Relaxed structures: Ta2V3Ni

In Ta2V3Ni, every Ta atom was replaced by Ti, Nb or Hf. Each began in the structure of Ta2V3Ni, and the atoms and the lattice relaxed within its symmetry.

Ta2V3Ni (R-3m), relaxed in optB88-vdW (VASP):
{"group": "R-3m", "cell": {"a": 4.908, "c": 12.497}, "sites": [["Ni", "3a", 0, 0, 0], ["Ta", "6c", 0, 0, 0.3719], ["V", "9d", 0, 0.5, 0.5]]}

Ta2V3Ni (R-3m), relaxed in vdW-DF2 (VASP):
{"group": "R-3m", "cell": {"a": 5.012, "c": 12.688}, "sites": [["Ni", "3a", 0, 0, 0], ["Ta", "6c", 0, 0, 0.372], ["V", "9d", 0, 0.5, 0.5]]}

Ta2V3Ni (R-3m), relaxed in r2SCAN+rVV10 (our DFT code):
{"group": "R-3m", "cell": {"a": 4.889, "c": 12.378}, "sites": [["Ni", "3a", 0, 0, 0], ["Ta", "6c", 0, 0, 0.3721], ["V", "9d", 0, 0.5, 0.5]]}

Ta2V3Ni (R-3m), relaxed in HSE06 (our DFT code):
{"group": "R-3m", "cell": {"a": 4.886, "c": 12.399}, "sites": [["Ni", "3a", 0, 0, 0], ["Ta", "6c", 0, 0, 0.3712], ["V", "9d", 0, 0.5, 0.5]]}

Ta2V3Ni (R-3m), relaxed in vdW-DF-cx (SIESTA):
{"group": "R-3m", "cell": {"a": 4.88, "c": 12.369}, "sites": [["Ni", "3a", 0, 0, 0], ["Ta", "6c", 0, 0, 0.3721], ["V", "9d", 0, 0.5, 0.5]]}

Ti2V3Ni (R-3m), relaxed in PBEsol (our DFT code):
{"group": "R-3m", "cell": {"a": 4.813, "c": 12.36}, "sites": [["Ni", "3a", 0, 0, 0], ["Ti", "6c", 0, 0, 0.3721], ["V", "9d", 0, 0.5, 0.5]]}

Ti2V3Ni (R-3m), relaxed in vdW-DF2 (VASP):
{"group": "R-3m", "cell": {"a": 4.958, "c": 12.669}, "sites": [["Ni", "3a", 0, 0, 0], ["Ti", "6c", 0, 0, 0.3724], ["V", "9d", 0, 0.5, 0.5]]}

Ti2V3Ni (R-3m), relaxed in r2SCAN+rVV10 (our DFT code):
{"group": "R-3m", "cell": {"a": 4.844, "c": 12.374}, "sites": [["Ni", "3a", 0, 0, 0], ["Ti", "6c", 0, 0, 0.3723], ["V", "9d", 0, 0.5, 0.5]]}

Ti2V3Ni (R-3m), relaxed in HSE06 (our DFT code):
{"group": "R-3m", "cell": {"a": 4.83, "c": 12.374}, "sites": [["Ni", "3a", 0, 0, 0], ["Ti", "6c", 0, 0, 0.3722], ["V", "9d", 0, 0.5, 0.5]]}

Nb2V3Ni (R-3m), relaxed in PBEsol (our DFT code):
{"group": "R-3m", "cell": {"a": 4.865, "c": 12.437}, "sites": [["Nb", "6c", 0, 0, 0.3718], ["Ni", "3a", 0, 0, 0], ["V", "9d", 0, 0.5, 0.5]]}

Nb2V3Ni (R-3m), relaxed in vdW-DF2 (VASP):
{"group": "R-3m", "cell": {"a": 5.013, "c": 12.768}, "sites": [["Nb", "6c", 0, 0, 0.3719], ["Ni", "3a", 0, 0, 0], ["V", "9d", 0, 0.5, 0.5]]}

Nb2V3Ni (R-3m), relaxed in r2SCAN+rVV10 (our DFT code):
{"group": "R-3m", "cell": {"a": 4.897, "c": 12.455}, "sites": [["Nb", "6c", 0, 0, 0.3719], ["Ni", "3a", 0, 0, 0], ["V", "9d", 0, 0.5, 0.5]]}

Nb2V3Ni (R-3m), relaxed in HSE06 (our DFT code):
{"group": "R-3m", "cell": {"a": 4.881, "c": 12.461}, "sites": [["Nb", "6c", 0, 0, 0.3709], ["Ni", "3a", 0, 0, 0], ["V", "9d", 0, 0.5, 0.5]]}

Hf2V3Ni (R-3m), relaxed in PBEsol (our DFT code):
{"group": "R-3m", "cell": {"a": 4.969, "c": 12.75}, "sites": [["Hf", "6c", 0, 0, 0.3737], ["Ni", "3a", 0, 0, 0], ["V", "9d", 0, 0.5, 0.5]]}

Hf2V3Ni (R-3m), relaxed in optB88-vdW (VASP):
{"group": "R-3m", "cell": {"a": 5.008, "c": 12.892}, "sites": [["Hf", "6c", 0, 0, 0.3738], ["Ni", "3a", 0, 0, 0], ["V", "9d", 0, 0.5, 0.5]]}

Hf2V3Ni (R-3m), relaxed in vdW-DF2 (VASP):
{"group": "R-3m", "cell": {"a": 5.118, "c": 13.095}, "sites": [["Hf", "6c", 0, 0, 0.3741], ["Ni", "3a", 0, 0, 0], ["V", "9d", 0, 0.5, 0.5]]}

Hf2V3Ni (R-3m), relaxed in r2SCAN+rVV10 (our DFT code):
{"group": "R-3m", "cell": {"a": 5.003, "c": 12.761}, "sites": [["Hf", "6c", 0, 0, 0.3738], ["Ni", "3a", 0, 0, 0], ["V", "9d", 0, 0.5, 0.5]]}

Hf2V3Ni (R-3m), relaxed in HSE06 (our DFT code):
{"group": "R-3m", "cell": {"a": 5.002, "c": 12.837}, "sites": [["Hf", "6c", 0, 0, 0.3739], ["Ni", "3a", 0, 0, 0], ["V", "9d", 0, 0.5, 0.5]]}

Hf2V3Ni (R-3m), relaxed in vdW-DF-cx (SIESTA):
{"group": "R-3m", "cell": {"a": 4.991, "c": 12.736}, "sites": [["Hf", "6c", 0, 0, 0.3737], ["Ni", "3a", 0, 0, 0], ["V", "9d", 0, 0.5, 0.5]]}

Hf2V3Ni (R-3m), held on the lattice of Ta2V3Ni, relaxed in r2SCAN (our DFT code):
{"group": "R-3m", "cell": {"a": 4.902, "c": 12.409}, "sites": [["Hf", "6c", 0, 0, 0.3735], ["Ni", "3a", 0, 0, 0], ["V", "9d", 0, 0.5, 0.5]]}

Hf2V3Ni (R-3m), held on the lattice of Ta2V3Ni, relaxed in PBEsol (our DFT code):
{"group": "R-3m", "cell": {"a": 4.864, "c": 12.372}, "sites": [["Hf", "6c", 0, 0, 0.3735], ["Ni", "3a", 0, 0, 0], ["V", "9d", 0, 0.5, 0.5]]}

Hf2V3Ni (R-3m), held on the lattice of Ta2V3Ni, relaxed in vdW-DF2 (VASP):
{"group": "R-3m", "cell": {"a": 5.012, "c": 12.688}, "sites": [["Hf", "6c", 0, 0, 0.3739], ["Ni", "3a", 0, 0, 0], ["V", "9d", 0, 0.5, 0.5]]}

Hf2V3Ni (R-3m), held on the lattice of Ta2V3Ni, relaxed in r2SCAN+rVV10 (our DFT code):
{"group": "R-3m", "cell": {"a": 4.889, "c": 12.378}, "sites": [["Hf", "6c", 0, 0, 0.3735], ["Ni", "3a", 0, 0, 0], ["V", "9d", 0, 0.5, 0.5]]}

Hf2V3Ni (R-3m), held on the lattice of Ta2V3Ni, relaxed in HSE06 (our DFT code):
{"group": "R-3m", "cell": {"a": 4.886, "c": 12.396}, "sites": [["Hf", "6c", 0, 0, 0.3735], ["Ni", "3a", 0, 0, 0], ["V", "9d", 0, 0.5, 0.5]]}
